Crystal record: ScCu3Ag2 (R3m)

This crystal was built from ScCu5 (F-43m) by replacing 40% of the Cu by Ag in an ordered pattern.

How was it computed?
VASP relaxed the cell in r2SCAN, with PBE PAW potentials (Sc_sv, Cu, Ag), a 500 eV cutoff, Gaussian smearing of 0.1 eV. A copy was also relaxed with PBEsol (Quantum ESPRESSO) and the machine-learned potential PET-MAD-S 1.6.

Computing times, on virtual CPUs of a shared Intel Xeon server
Method | k-points | One run
r2SCAN (VASP) | 10×10×10 | not given
r2SCAN (GPAW) | 10×10×10 | 4 min on 8 CPUs
PBEsol (Quantum ESPRESSO) | 10×10×10 | not given
MS-PBEl (VASP) | 10×10×10 | not given
PET-MAD-S 1.6 | n/a | under 1 s on 1 CPU
One run is the wall time to compute the 6-atom cell from scratch, at fixed geometry with those k-points, plus any analysis of its bands, orbitals and charges, which differs between methods.

The density of states is a broadened average over interpolated bands, and can be 20% or more from the value at the Fermi level itself. The k-mesh alone can make changes of about 3% in the density of states, so its trend here is hardly resolved.

Where are the atoms?
The crystal is trigonal (R3m). Its primitive cell in extended XYZ format, in Å:
6
Lattice="0 3.5067 3.5067 3.6212 -0.1144 3.6212 3.5067 3.5067 0" pbc="T T T"
Sc 3.525 6.995 3.525
Ag 5.305 5.215 5.305
Ag 4.488 2.526 4.488
Cu 4.429 4.332 2.681
Cu 2.681 2.585 2.681
Cu 2.681 4.332 4.429

What does the calculation predict?
Method | Formation energy (eV/atom) | Volume per atom (Å³) | Bulk modulus (GPa) | Density of states within 0.4 eV of E_F (states/eV per atom)
r2SCAN | −0.135 | 15.08 | n/a | 0.52
PBEsol | −0.161 | 14.67 | n/a | 0.54
PET-MAD-S 1.6 | −0.145 | 15.07 | 92 | n/a

It has no band gap in r2SCAN.

What is known of its stability?
At 0 K, PET-MAD-S 1.6 finds no imaginary vibration in a supercell of 48 atoms.